Relaxed structures: Ge2BiGaTe5

A uniaxial stress strained Ge2BiGaTe5 along [1-100]. Positive strain is tensile. Indices refer to the conventional cell of the ordered crystal (P3m1). The atoms and the rest of the lattice relaxed, so that the only stress is the imposed one.

Ge2BiGaTe5 (P3m1), relaxed in rev-vdW-DF2 (VASP) (doubtful: the cells may differ in a second way, such as a distortion that only some of them made, so their differences needn't come from the stated change):
{"group": "P3m1", "cell": {"a": 4.194, "c": 17.246}, "sites": [["Bi", "1c", "2/3", "1/3", 0.8939], ["Ga", "1b", "1/3", "2/3", 0.1224], ["Ge", "1a", 0, 0, 0.3296], ["Ge", "1a", 0, 0, 0.66], ["Te", "1a", 0, 0, 0.0161], ["Te", "1b", "1/3", "2/3", 0.4141], ["Te", "1b", "1/3", "2/3", 0.783], ["Te", "1c", "2/3", "1/3", 0.2054], ["Te", "1c", "2/3", "1/3", 0.5754]]}

Ge2BiGaTe5 (P3m1), +1% uniaxial strain along [1-100], relaxed in r2SCAN+rVV10 (VASP) (doubtful: the cells may differ in a second way, such as a distortion that only some of them made, so their differences needn't come from the stated change):
{"group": "Cm", "cell": {"a": 7.279, "b": 4.121, "c": 17.572, "beta": 92.02}, "sites": [["Bi", "2a", 0.3437, 0, 0.8937], ["Ga", "2a", 0.1368, 0.5, 0.1234], ["Ge", "2a", 0.0101, 0, 0.6624], ["Ge", "2a", 0.4833, 0.5, 0.3278], ["Te", "2a", 0.036, 0, 0.0148], ["Te", "2a", 0.1613, 0.5, 0.4091], ["Te", "2a", 0.1735, 0.5, 0.7861], ["Te", "2a", 0.3209, 0, 0.2017], ["Te", "2a", 0.3345, 0, 0.581]]}

Ge2BiGaTe5 (P3m1), +1% uniaxial strain along [1-100], relaxed in rev-vdW-DF2 (VASP) (doubtful: the cells may differ in a second way, such as a distortion that only some of them made, so their differences needn't come from the stated change):
{"group": "Cm", "cell": {"a": 7.338, "b": 4.17, "c": 17.258, "beta": 91.7}, "sites": [["Bi", "2a", 0.3377, 0, 0.8932], ["Ga", "2a", 0.1516, 0.5, 0.1238], ["Ge", "2a", 0.0036, 0, 0.6596], ["Ge", "2a", 0.4896, 0.5, 0.3306], ["Te", "2a", 0.0239, 0, 0.0146], ["Te", "2a", 0.1663, 0.5, 0.4148], ["Te", "2a", 0.1674, 0.5, 0.7823], ["Te", "2a", 0.3291, 0, 0.5752], ["Te", "2a", 0.3307, 0, 0.2058]]}

Ge2BiGaTe5 (P3m1), +2% uniaxial strain along [1-100], relaxed in r2SCAN+rVV10 (VASP) (doubtful: the cells may differ in a second way, such as a distortion that only some of them made, so their differences needn't come from the stated change):
{"group": "Cm", "cell": {"a": 7.351, "b": 4.111, "c": 17.512, "beta": 91.79}, "sites": [["Bi", "2a", 0.3451, 0, 0.8935], ["Ga", "2a", 0.1338, 0.5, 0.124], ["Ge", "2a", 0.0104, 0, 0.6621], ["Ge", "2a", 0.4825, 0.5, 0.3281], ["Te", "2a", 0.0384, 0, 0.0145], ["Te", "2a", 0.1608, 0.5, 0.4092], ["Te", "2a", 0.1748, 0.5, 0.786], ["Te", "2a", 0.3192, 0, 0.2019], ["Te", "2a", 0.3351, 0, 0.5808]]}

Ge2BiGaTe5 (P3m1), +2% uniaxial strain along [1-100], relaxed in rev-vdW-DF2 (VASP) (doubtful: the cells may differ in a second way, such as a distortion that only some of them made, so their differences needn't come from the stated change):
{"group": "Cm", "cell": {"a": 7.41, "b": 4.157, "c": 17.223, "beta": 91.67}, "sites": [["Bi", "2a", 0.34, 0, 0.8928], ["Ga", "2a", 0.1465, 0.5, 0.1246], ["Ge", "2a", 0.0052, 0, 0.6593], ["Ge", "2a", 0.4866, 0.5, 0.331], ["Te", "2a", 0.0293, 0, 0.0141], ["Te", "2a", 0.1649, 0.5, 0.4149], ["Te", "2a", 0.1692, 0.5, 0.7822], ["Te", "2a", 0.3284, 0, 0.206], ["Te", "2a", 0.3298, 0, 0.5751]]}

Ge2BiGaTe5 (P3m1), +3% uniaxial strain along [1-100], relaxed in r2SCAN+rVV10 (VASP) (doubtful: the cells may differ in a second way, such as a distortion that only some of them made, so their differences needn't come from the stated change):
{"group": "Cm", "cell": {"a": 7.422, "b": 4.1, "c": 17.451, "beta": 91.56}, "sites": [["Bi", "2a", 0.3459, 0, 0.8933], ["Ga", "2a", 0.1323, 0.5, 0.1243], ["Ge", "2a", 0.0105, 0, 0.6619], ["Ge", "2a", 0.4813, 0.5, 0.3284], ["Te", "2a", 0.0403, 0, 0.0143], ["Te", "2a", 0.1601, 0.5, 0.4093], ["Te", "2a", 0.1757, 0.5, 0.7858], ["Te", "2a", 0.3186, 0, 0.2021], ["Te", "2a", 0.3353, 0, 0.5807]]}

Ge2BiGaTe5 (P3m1), +3% uniaxial strain along [1-100], relaxed in rev-vdW-DF2 (VASP) (doubtful: the cells may differ in a second way, such as a distortion that only some of them made, so their differences needn't come from the stated change):
{"group": "Cm", "cell": {"a": 7.483, "b": 4.147, "c": 17.167, "beta": 91.53}, "sites": [["Bi", "2a", 0.3412, 0, 0.8925], ["Ga", "2a", 0.1437, 0.5, 0.1252], ["Ge", "2a", 0.0058, 0, 0.6589], ["Ge", "2a", 0.4851, 0.5, 0.3314], ["Te", "2a", 0.0325, 0, 0.0138], ["Te", "2a", 0.1642, 0.5, 0.415], ["Te", "2a", 0.1702, 0.5, 0.7821], ["Te", "2a", 0.3269, 0, 0.2063], ["Te", "2a", 0.3302, 0, 0.5749]]}

Ge2BiGaTe5 (P3m1), +3% uniaxial strain along [1-100], other dimensions held, relaxed in r2SCAN+rVV10 (VASP) (doubtful: the cells may differ in a second way, such as a distortion that only some of them made, so their differences needn't come from the stated change):
{"group": "Cm", "cell": {"a": 7.422, "b": 4.16, "c": 17.45, "beta": 90.0}, "sites": [["Bi", "2a", 0.344, 0, 0.1057], ["Ga", "2a", 0.1361, 0.5, 0.8767], ["Ge", "2a", 0.016, 0, 0.3372], ["Ge", "2a", 0.4781, 0.5, 0.6733], ["Te", "2a", 0.0303, 0, 0.9847], ["Te", "2a", 0.1505, 0.5, 0.593], ["Te", "2a", 0.182, 0.5, 0.212], ["Te", "2a", 0.3156, 0, 0.7995], ["Te", "2a", 0.3475, 0, 0.4178]]}

Ge2BiGaTe5 (P3m1), +3% uniaxial strain along [1-100], other dimensions held, relaxed in rev-vdW-DF2 (VASP) (doubtful: the cells may differ in a second way, such as a distortion that only some of them made, so their differences needn't come from the stated change):
{"group": "Cm", "cell": {"a": 7.482, "b": 4.194, "c": 17.246, "beta": 90.0}, "sites": [["Bi", "2a", 0.3384, 0, 0.1064], ["Ga", "2a", 0.1488, 0.5, 0.8762], ["Ge", "2a", 0.0074, 0, 0.3403], ["Ge", "2a", 0.4879, 0.5, 0.6698], ["Te", "2a", 0.0204, 0, 0.9854], ["Te", "2a", 0.1598, 0.5, 0.587], ["Te", "2a", 0.1742, 0.5, 0.2156], ["Te", "2a", 0.3246, 0, 0.7958], ["Te", "2a", 0.3385, 0, 0.4235]]}
